Relaxed structures: InNbO4

In InNbO4, one Nb atom in 4 was replaced by Zn, Ga or Lu. All runs used one cell of 24 atoms, in which the atoms and the lattice relaxed.

Zn substituting for Nb in InNbO4 (P2/c), 1 in 4, spin-polarized, relaxed in HSE06:
24
Lattice="-4.7418 0 -5.2015 4.8878 0 -5.1484 4.8148 -5.8317 0.0265" pbc="T T T"
Nb 2.524 -3.931 -9.051
In 0.128 -0.999 -9.056
O 3.748 -5.122 -8.235
O 3.544 -2.296 -8.058
O 1.485 -3.498 -7.418
O 1.202 -0.709 -7.179
Nb 2.499 -1.876 -6.455
In 4.924 -4.719 -6.444
O -1.062 -0.672 -5.698
O 3.795 -0.709 -5.732
O 3.512 -3.498 -5.493
O -1.26 -3.519 -5.43
O 1.453 -2.296 -4.853
O 6.214 -2.358 -4.77
O 1.25 -5.122 -4.675
O 6.043 -5.142 -4.61
Nb 2.474 -3.931 -3.86
In 0.055 -1.077 -3.881
O 3.696 -5.142 -3.1
O 3.525 -2.358 -2.94
O 1.369 -3.519 -2.333
O 1.172 -0.672 -2.064
In 4.815 -4.719 -1.265
Zn 2.426 -2.101 -1.28

Zn substituting for Nb in InNbO4 (P2/c), 1 in 4, spin-polarized, relaxed in PBEsol:
24
Lattice="-4.7407 0 -5.1946 4.8943 0 -5.1487 4.8175 -5.8062 0.023" pbc="T T T"
Nb 2.532 -3.907 -9.072
In 0.134 -1.028 -9.05
O 3.781 -5.1 -8.263
O 3.559 -2.322 -8.041
O 1.475 -3.471 -7.435
O 1.227 -0.696 -7.203
Nb 2.505 -1.881 -6.453
In 4.891 -4.762 -6.437
O 3.782 -0.696 -5.703
O -1.094 -0.648 -5.628
O -1.241 -3.486 -5.464
O 3.535 -3.471 -5.471
O 1.451 -2.322 -4.865
O 6.26 -2.327 -4.766
O 1.229 -5.1 -4.643
O 6.05 -5.121 -4.635
In 0.058 -1.083 -3.879
Nb 2.478 -3.907 -3.834
O 3.701 -5.121 -3.077
O 3.49 -2.327 -2.946
O 1.357 -3.486 -2.293
O 1.209 -0.648 -2.13
In 4.859 -4.762 -1.274
Zn 2.428 -2.002 -1.281

Zn substituting for Nb in InNbO4 (P2/c), 1 in 4, spin-polarized, relaxed in r2SCAN:
24
Lattice="-4.7543 0 -5.2113 4.8886 0 -5.1472 4.8215 -5.8304 0.0321" pbc="T T T"
Nb 2.514 -3.931 -9.074
In 0.118 -1.017 -9.064
O 3.742 -5.132 -8.245
O 3.549 -2.309 -8.055
O 1.468 -3.487 -7.434
O 1.189 -0.699 -7.189
Nb 2.495 -1.873 -6.458
In 4.906 -4.733 -6.447
O -1.089 -0.662 -5.689
O 3.801 -0.699 -5.727
O -1.255 -3.508 -5.451
O 3.522 -3.487 -5.482
O 1.44 -2.309 -4.861
O 6.234 -2.346 -4.777
O 1.248 -5.132 -4.671
O 6.044 -5.154 -4.621
In 0.05 -1.079 -3.884
Nb 2.475 -3.931 -3.842
O 3.7 -5.154 -3.084
O 3.51 -2.346 -2.928
O 1.356 -3.508 -2.318
O 1.189 -0.662 -2.08
In 4.838 -4.733 -1.258
Zn 2.428 -2.075 -1.279

Zn substituting for Nb in InNbO4 (P2/c), 1 in 4, spin-polarized, relaxed in r2SCAN+D3(BJ)-ATM:
24
Lattice="-4.7456 0 -5.2009 4.8824 0 -5.1394 4.814 -5.8156 0.0307" pbc="T T T"
Nb 2.512 -3.921 -9.06
In 0.12 -1.016 -9.048
O 3.736 -5.124 -8.23
O 3.548 -2.307 -8.04
O 1.465 -3.475 -7.423
O 1.189 -0.693 -7.178
In 4.899 -4.719 -6.437
Nb 2.493 -1.866 -6.447
O -1.09 -0.657 -5.677
O 3.796 -0.693 -5.716
O 3.52 -3.475 -5.471
O -1.247 -3.494 -5.439
O 1.437 -2.307 -4.855
O 6.223 -2.343 -4.774
O 1.249 -5.124 -4.665
O 6.036 -5.146 -4.616
In 0.051 -1.079 -3.878
Nb 2.473 -3.921 -3.835
O 3.695 -5.146 -3.077
O 3.508 -2.343 -2.92
O 1.35 -3.494 -2.316
O 1.192 -0.657 -2.079
In 4.832 -4.719 -1.257
Zn 2.424 -2.067 -1.277

Ga substituting for Nb in InNbO4 (P2/c), 1 in 4, spin-polarized, relaxed in HSE06:
24
Lattice="-4.7273 0 -5.185 4.8896 0 -5.1477 4.8085 -5.8057 0.0187" pbc="T T T"
Nb 2.49 -3.89 -9.053
In 0.142 -1.05 -9.041
O 3.742 -5.082 -8.273
O 3.562 -2.286 -8.041
O 1.49 -3.487 -7.411
O 1.204 -0.706 -7.169
In 4.901 -4.707 -6.489
Nb 2.506 -1.862 -6.449
O -1.084 -0.71 -5.72
O 3.807 -0.706 -5.728
O -1.266 -3.487 -5.474
O 3.522 -3.487 -5.486
O 1.449 -2.286 -4.856
O 6.277 -2.296 -4.793
O 1.269 -5.082 -4.624
O 6.012 -5.116 -4.63
In 0.061 -1.065 -3.875
Nb 2.521 -3.89 -3.844
O 3.727 -5.116 -3.083
O 3.461 -2.296 -2.92
O 1.388 -3.487 -2.276
O 1.206 -0.71 -2.029
Ga 2.425 -2.156 -1.282
In 4.838 -4.707 -1.223

Ga substituting for Nb in InNbO4 (P2/c), 1 in 4, spin-polarized, relaxed in PBEsol:
24
Lattice="-4.7191 0 -5.1939 4.8707 0 -5.1471 4.7949 -5.821 0.0234" pbc="T T T"
Nb 2.535 -3.915 -9.075
In 0.133 -1.047 -9.048
O 3.758 -5.109 -8.274
O 3.547 -2.32 -8.056
O 1.47 -3.482 -7.436
O 1.216 -0.71 -7.188
Nb 2.492 -1.913 -6.451
In 4.855 -4.779 -6.445
O -1.066 -0.713 -5.683
O 3.769 -0.71 -5.714
O -1.264 -3.502 -5.513
O 3.515 -3.482 -5.467
O 1.437 -2.32 -4.847
O 6.283 -2.272 -4.772
O 1.226 -5.109 -4.629
O 6.009 -5.112 -4.634
In 0.057 -1.049 -3.878
Nb 2.449 -3.915 -3.828
O 3.694 -5.112 -3.075
O 3.42 -2.272 -2.937
O 1.378 -3.502 -2.243
O 1.179 -0.713 -2.073
In 4.848 -4.779 -1.264
Ga 2.416 -2.016 -1.281

Ga substituting for Nb in InNbO4 (P2/c), 1 in 4, spin-polarized, relaxed in r2SCAN:
24
Lattice="-4.7339 0 -5.201 4.8851 0 -5.1533 4.8095 -5.8119 0.0239" pbc="T T T"
Nb 2.491 -3.899 -9.081
In 0.132 -1.048 -9.06
O 3.739 -5.101 -8.286
O 3.562 -2.3 -8.054
O 1.473 -3.483 -7.434
O 1.19 -0.7 -7.183
In 4.884 -4.725 -6.488
Nb 2.499 -1.872 -6.459
O -1.097 -0.706 -5.721
O 3.808 -0.7 -5.736
O -1.267 -3.485 -5.5
O 3.525 -3.483 -5.485
O 1.437 -2.3 -4.865
O 6.275 -2.29 -4.799
O 1.26 -5.101 -4.633
O 6.01 -5.13 -4.641
In 0.057 -1.065 -3.883
Nb 2.508 -3.899 -3.838
O 3.723 -5.13 -3.077
O 3.457 -2.29 -2.919
O 1.38 -3.485 -2.266
O 1.211 -0.706 -2.045
Ga 2.424 -2.119 -1.282
In 4.848 -4.725 -1.23

Ga substituting for Nb in InNbO4 (P2/c), 1 in 4, spin-polarized, relaxed in r2SCAN+D3(BJ)-ATM:
24
Lattice="-4.7257 0 -5.1905 4.8796 0 -5.1455 4.8027 -5.7978 0.0225" pbc="T T T"
Nb 2.488 -3.89 -9.067
In 0.135 -1.048 -9.044
O 3.734 -5.094 -8.272
O 3.562 -2.299 -8.039
O 1.471 -3.472 -7.423
O 1.192 -0.694 -7.173
In 4.877 -4.712 -6.478
Nb 2.497 -1.865 -6.449
O -1.098 -0.699 -5.708
O 3.803 -0.694 -5.724
O -1.26 -3.473 -5.488
O 3.524 -3.472 -5.474
O 1.433 -2.299 -4.858
O 6.265 -2.287 -4.794
O 1.261 -5.094 -4.626
O 6.003 -5.123 -4.638
In 0.058 -1.065 -3.876
Nb 2.507 -3.89 -3.831
O 3.718 -5.123 -3.069
O 3.455 -2.287 -2.913
O 1.376 -3.473 -2.264
O 1.213 -0.699 -2.044
Ga 2.421 -2.108 -1.281
In 4.843 -4.712 -1.229

Lu substituting for Nb in InNbO4 (P2/c), 1 in 4, spin-polarized, relaxed in HSE06:
24
Lattice="-4.7845 0 -5.3533 4.852 0 -5.2259 4.8182 -5.8922 0.0637" pbc="T T T"
In 0.059 -0.988 -9.257
Nb 2.381 -3.948 -9.199
O 3.642 -5.197 -8.383
O 3.484 -2.296 -8.208
O 1.443 -3.563 -7.504
O 1.105 -0.772 -7.287
In 4.87 -4.788 -6.619
Nb 2.451 -1.934 -6.58
O 3.798 -0.772 -5.874
O -0.979 -0.593 -5.797
O 3.46 -3.563 -5.656
O -1.294 -3.61 -5.522
O 1.419 -2.296 -4.953
O 1.261 -5.197 -4.777
O 6.019 -5.159 -4.67
O 6.193 -2.392 -4.672
Nb 2.521 -3.948 -3.961
In 0.025 -1.05 -3.967
O 3.668 -5.159 -3.137
O 3.494 -2.392 -3.135
O 1.345 -3.61 -2.413
O 1.029 -0.593 -2.137
Lu 2.418 -2.1 -1.291
In 4.817 -4.788 -1.188

Lu substituting for Nb in InNbO4 (P2/c), 1 in 4, spin-polarized, relaxed in PBEsol:
24
Lattice="-4.8047 0 -5.2769 4.9261 0 -5.1993 4.8654 -5.8725 0.0388" pbc="T T T"
In 0.106 -1.002 -9.167
Nb 2.55 -3.966 -9.119
O 3.777 -5.188 -8.307
O 3.545 -2.314 -8.169
O 1.493 -3.54 -7.462
O 1.241 -0.74 -7.301
In 4.957 -4.827 -6.499
Nb 2.509 -1.927 -6.528
O 3.776 -0.74 -5.756
O -0.961 -0.616 -5.698
O 3.524 -3.54 -5.594
O -1.279 -3.599 -5.494
O 1.472 -2.314 -4.888
O 1.24 -5.188 -4.75
O 6.127 -5.115 -4.669
O 6.278 -2.379 -4.694
Nb 2.467 -3.966 -3.938
In 0.046 -1.025 -3.929
O 3.695 -5.115 -3.11
O 3.544 -2.379 -3.086
O 1.37 -3.599 -2.363
O 1.052 -0.616 -2.16
In 4.865 -4.827 -1.281
Lu 2.448 -1.949 -1.29

Lu substituting for Nb in InNbO4 (P2/c), 1 in 4, spin-polarized, relaxed in r2SCAN:
24
Lattice="-4.7973 0 -5.3415 4.8735 0 -5.2221 4.8354 -5.8961 0.0597" pbc="T T T"
Nb 2.432 -3.958 -9.203
In 0.067 -0.989 -9.243
O 3.682 -5.196 -8.372
O 3.502 -2.304 -8.208
O 1.449 -3.559 -7.504
O 1.135 -0.761 -7.302
In 4.893 -4.814 -6.576
Nb 2.465 -1.965 -6.572
O 3.796 -0.761 -5.843
O -0.962 -0.62 -5.791
O 3.482 -3.559 -5.641
O -1.293 -3.611 -5.539
O 1.428 -2.304 -4.937
O 1.248 -5.196 -4.773
O 6.051 -5.163 -4.68
O 6.222 -2.379 -4.687
In 0.029 -1.034 -3.961
Nb 2.499 -3.958 -3.941
O 3.677 -5.163 -3.124
O 3.506 -2.379 -3.117
O 1.35 -3.611 -2.384
O 1.019 -0.62 -2.132
Lu 2.427 -2.033 -1.291
In 4.835 -4.814 -1.227

Lu substituting for Nb in InNbO4 (P2/c), 1 in 4, spin-polarized, relaxed in r2SCAN+D3(BJ)-ATM:
24
Lattice="-4.7849 0 -5.3319 4.8619 0 -5.2136 4.8234 -5.8848 0.0592" pbc="T T T"
Nb 2.423 -3.951 -9.187
In 0.067 -0.987 -9.227
O 3.67 -5.192 -8.355
O 3.497 -2.303 -8.194
O 1.443 -3.55 -7.492
O 1.132 -0.756 -7.291
In 4.882 -4.804 -6.566
Nb 2.46 -1.957 -6.561
O 3.788 -0.756 -5.832
O -0.972 -0.609 -5.773
O 3.477 -3.55 -5.63
O -1.284 -3.599 -5.524
O 1.423 -2.303 -4.929
O 1.249 -5.192 -4.768
O 6.037 -5.159 -4.678
O 6.201 -2.381 -4.681
In 0.029 -1.035 -3.955
Nb 2.497 -3.951 -3.936
O 3.668 -5.159 -3.113
O 3.504 -2.381 -3.109
O 1.342 -3.599 -2.385
O 1.03 -0.609 -2.137
Lu 2.421 -2.031 -1.289
In 4.822 -4.804 -1.225
